Trigonal Ba2TiBiSe6 from first principles

This crystal was derived from Sr2TiBiO6 (R-3) by replacing O by Se, then replacing Sr by Ba.

We optimised the atoms and lattice with plane-wave r2SCAN in VASP, keeping the symmetry. We then ran the hybrid HSE06 (VASP) on the result. For comparison we relaxed it with PBEsol (GPAW) and the machine-learned potential PET-OMat-S.

Computing times, on virtual CPUs of a shared Intel Xeon server
Method | k-points | One run
r2SCAN (VASP) | 6×6×6 | not given
r2SCAN (GPAW) | 6×6×6 | 5.6 min on 8 CPUs
PBEsol (GPAW) | 6×6×6 | 2.3 min on 6 CPUs
r2SCAN-L (VASP) | 6×6×6 | not given
HSE06 (VASP) | 6×6×6 | not given
PET-OMat-S | n/a | under 1 s on 1 CPU
One run is the wall time to compute the 10-atom cell from scratch, at fixed geometry with those k-points, plus any analysis of its bands, orbitals and charges, which differs between methods. HSE06 (VASP) takes its exact exchange from every second k-point along each axis.

A machine-learned potential finds that this structure, once disturbed, distorts and gains at least 82 meV per atom. HSE06 tends to make a metal's bands too wide and its moments too large, so a GGA is often nearer to measurement. The density of states is a broadened average over interpolated bands, and can be 20% or more from the value at the Fermi level itself. A review of the runs doubts the density of states, as the average over energy may be far from the value at the Fermi level itself, and can even change the other way.

Property | Method and value
Formation energy (eV/atom) | r2SCAN gives −1.337, PBEsol gives −1.138, PET-OMat-S gives −1.124
Volume per atom (Å³) | r2SCAN gives 29.20, PBEsol gives 28.14, PET-OMat-S gives 29.80
Density of states at E_F (states/eV per atom) | r2SCAN gives 0.61, HSE06 gives 0.47, PBEsol gives 0.57

It has no band gap in r2SCAN, and the states at the Fermi level are mainly Se p. It has none in HSE06 either.

At 0 K, PET-OMat-S finds it unstable, with imaginary vibration at the zone centre (down to 80i cm⁻¹).

The crystal is trigonal (R-3). Its primitive cell in fractional coordinates:
a, b, c = 7.229, 7.229, 7.229 Å; α, β, γ = 64.24°, 64.24°, 64.24°
Se 0.2742 0.6569 0.8147
Se 0.7258 0.3431 0.1853
Se 0.8147 0.2742 0.6569
Se 0.1853 0.7258 0.3431
Se 0.6569 0.8147 0.2742
Se 0.3431 0.1853 0.7258
Ti 0.5 0.5 0.5
Ba 0.2538 0.2538 0.2538
Ba 0.7462 0.7462 0.7462
Bi 0 0 0